Monoclinic Co5Pd3 from first principles

The starting structure is that of Co (Fm-3m), with 3/8 of the Co replaced by Pd in one ordered arrangement.

Method
PBEsol: plane-wave DFT (VASP), gave the structure
PET-OMat-S: machine-learned potential, relaxed for itself

Computing times, on virtual CPUs of a shared server
Method | k-points | Work | Runs | Total CPU time
PBEsol (VASP) | 16×16×5 | 5 cells of 8 atoms, relaxed | 24 | 21 h
PET-OMat-S | n/a | 5 cells of 8 atoms, relaxed, some with phonons and elastic constants | 71 | 0.4 min
This crystal was computed as one of a series. A total includes any relaxation, mostly from another method's geometry, and further runs for band edges, spin states, other properties or references, whose cells and meshes can differ.

The density of states is a broadened average over interpolated bands, and can be 20% or more from the value at the Fermi level itself. The spins were started parallel, and another order may lie lower.

Properties
Property | PBEsol | PET-OMat-S
Formation energy (eV/atom) | 0.094 | 0.080
Spin moment per atom (μB) | 1.22 | n/a
Volume per atom (Å³) | 12.16 | 12.74
Bulk modulus (GPa) | n/a | 167
Density of states at E_F (states/eV per atom) | 1.02 | n/a

It has no band gap in PBEsol, and the states at the Fermi level are mainly Co d. The force field MEAM disagrees on the bulk modulus, giving 270 GPa.

Stability
At 0 K, PET-OMat-S finds no imaginary vibration in a supercell of 32 atoms. In PBEsol it is unstable against its elements.

Structure
The crystal is monoclinic (C2/m). Its primitive cell in extended XYZ format, in Å:
8
Lattice="-1.3019 4.2508 0.0004 1.3019 4.2508 0.0004 0 -1.6837 -8.7861" pbc="T T T"
Co 0 4.957 -7.8
Co 0 1.861 -0.986
Co 0 5.726 -3.274
Co 0 1.092 -5.511
Co 0 4.251 0
Pd 0 3.409 -4.393
Pd 0 -1.237 -6.687
Pd 0 8.054 -2.098